Computed properties of Mg3Pt3Ga2 (Immm)

This crystal was built from Mg3Pt3Zn2 (Immm) by replacing Zn by Ga.

r2SCAN: meta-GGA DFT (VASP), gave the structure
PET-OMat-S: machine-learned potential, relaxed for itself

Computing times, on virtual CPUs of a shared AMD EPYC server
Method | k-points | One run
r2SCAN (VASP) | 10×10×10 | not given
r2SCAN (GPAW) | 10×10×10 | 24 min on 8 CPUs
LAK (VASP) | 10×10×10 | not given
MS1 (VASP) | 10×10×10 | not given
HSE06 (VASP) | 8×8×8 | not given
PET-OMat-S | n/a | under 1 s on 1 CPU
One run is the wall time to compute the 8-atom cell from scratch, at fixed geometry with those k-points, plus any analysis of its bands, orbitals and charges, which differs between methods. HSE06 (VASP) takes its exact exchange from every second k-point along each axis.

The density of states is a broadened average over interpolated bands, and can be 20% or more from the value at the Fermi level itself.

The crystal is orthorhombic (Immm). Its primitive cell in POSCAR format:
Mg3Pt3Ga2
1.0
0 -3.8469 0
-4.0316 0 0
2.0158 1.9234 -8.0131
Mg Ga Pt
3 2 3
Direct
0 0 0
0.1196 0.6196 0.2392
0.8804 0.3804 0.7608
0.7497 0.7497 0.4993
0.2503 0.2503 0.5007
0.5 0.5 0
0.3622 0.8622 0.7244
0.6378 0.1378 0.2756

Property | Method and value
Formation energy (eV/atom) | r2SCAN gives −0.711, PET-OMat-S gives −0.661
Volume per atom (Å³) | r2SCAN gives 15.53, PET-OMat-S gives 16.09
Bulk modulus (GPa) | PET-OMat-S gives 99
Density of states at E_F (states/eV per atom) | r2SCAN gives 0.27

It has no band gap in r2SCAN. It has none in HSE06 either.

At 0 K, PET-OMat-S finds no imaginary vibration in a supercell of 32 atoms.